WTaIr2 (Pmm2)

This crystal was built from WMoIr2 (Pmm2; itself made from WIr by substitution) by replacing Mo by Ta.

Method
The geometry is from r2SCAN (VASP, 450 eV cutoff) under symmetry constraints. Values from the machine-learned potential PET-OMat-S follow a separate relaxation.

Computing times, on virtual CPUs of a shared server
Method | k-points | One run
r2SCAN (VASP) | 11×7×2 | not given
r2SCAN (GPAW) | 11×7×2 | 5.3 min on 8 CPUs
SCAN (VASP) | 11×7×2 | not given
PET-OMat-S | n/a | under 1 s on 1 CPU
One run is the wall time to compute the 12-atom cell from scratch, at fixed geometry with those k-points, plus any analysis of its bands, orbitals and charges, which differs between methods.

The density of states is a broadened average over interpolated bands, and can be 20% or more from the value at the Fermi level itself.

Structure
The crystal is orthorhombic (Pmm2). Its primitive cell in extended XYZ format, in Å:
12
Lattice="2.7979 0 0 0 4.5509 0 0 0 14.5551" pbc="T T T"
Ta 0 2.275 8.823
Ta 0 0 0.898
Ta 0 2.275 3.946
W 0 0 10.584
W 0 2.275 13.669
W 0 0 5.749
Ir 1.399 0 12.982
Ir 1.399 2.275 11.271
Ir 1.399 0 8.166
Ir 1.399 2.275 6.394
Ir 1.399 0 3.349
Ir 1.399 2.275 1.502

Properties
Method | Formation energy (eV/atom) | Volume per atom (Å³) | Bulk modulus (GPa) | Density of states within 0.4 eV of E_F (states/eV per atom)
r2SCAN | −0.421 | 15.44 | n/a | 0.76
PET-OMat-S | −0.415 | 15.67 | 288 | n/a

It has no band gap in r2SCAN, and the states at the Fermi level are mainly W d, Ir d and Ta d.

Stability
At 0 K, PET-OMat-S finds no imaginary vibration in a supercell of 48 atoms.